Monoclinic Cd3Mg3S4Se2 from first principles

This crystal was modelled from Pb3Sn3S4Se2 (C2/m; itself made from PbSnS2 by substitution) by replacing Pb by Cd, then replacing Sn by Mg.

How was it computed?
VASP relaxed the cell in HSE06, with PBE PAW potentials (Mg, S, Se, Cd), a 450 eV cutoff, Gaussian smearing of 0.02 eV, 25% exact exchange screened at 0.2 1/Å, and energies, forces and stresses corrected to twice the k-points along each axis by r2SCAN's change. A copy was also relaxed with r2SCAN (VASP).

Computing times, on virtual CPUs of a shared Intel Xeon server
Method | k-points | One run
HSE06 (VASP) | 3×2×3 | 4 min on 4 CPUs
r2SCAN (VASP) | 7×4×7 | 5.6 min on 4 CPUs
LAK (VASP) | 7×4×7 | 19 min on 2 CPUs
MGGAC (VASP) | 7×4×7 | 8.5 min on 2 CPUs
N12-SX (VASP) | 4×2×4 | 4.8 min on 16 CPUs
One run is the wall time to compute the 12-atom cell from scratch, at fixed geometry with those k-points, plus any analysis of its bands, orbitals and charges, which differs between methods. Semilocal runs correct the energies, forces and stresses of HSE06 (VASP) for a coarse k-mesh, and a single run's time leaves them out.

The formation energy's elemental references include the S8 molecule. The HSE06 k-mesh is coarse, which can put its gap about 0.1 eV off.

Where are the atoms?
data_Cd3Mg3S4Se2
_symmetry_space_group_name_H-M 'C2/m'
_symmetry_Int_Tables_number 12
_cell_length_a 16.696
_cell_length_b 3.826
_cell_length_c 7.674
_cell_angle_alpha 90
_cell_angle_beta 103.27
_cell_angle_gamma 90
loop_
_atom_site_label
_atom_site_fract_x
_atom_site_fract_y
_atom_site_fract_z
S1 0.5032 0 0.2377
S2 0.1635 0 0.0879
Se1 0.1686 0 0.577
Mg1 0 0 0
Mg2 0.661 0 0.317
Cd1 0.3347 0 0.1613
Cd2 0 0 0.5

What does the calculation predict?
Band gap (eV): HSE06 gives 1.81, r2SCAN gives 1.41
Formation energy (eV/atom): HSE06 gives −1.035, r2SCAN gives −1.124
Volume per atom (Å³): HSE06 gives 19.88, r2SCAN gives 19.93

In HSE06 the gap is indirect; the valence edge is mainly Se p. PBEsol in the program VASP disagrees on the band gap, giving 0.82 eV. Local-orbital PBEsol+D3 in the program SIESTA disagrees on the band gap, giving 0.92 eV.

What is known of its stability?
At 0 K, the machine-learned potential MACE-MPA-0+D3(BJ) finds no imaginary vibration in a supercell of 24 atoms.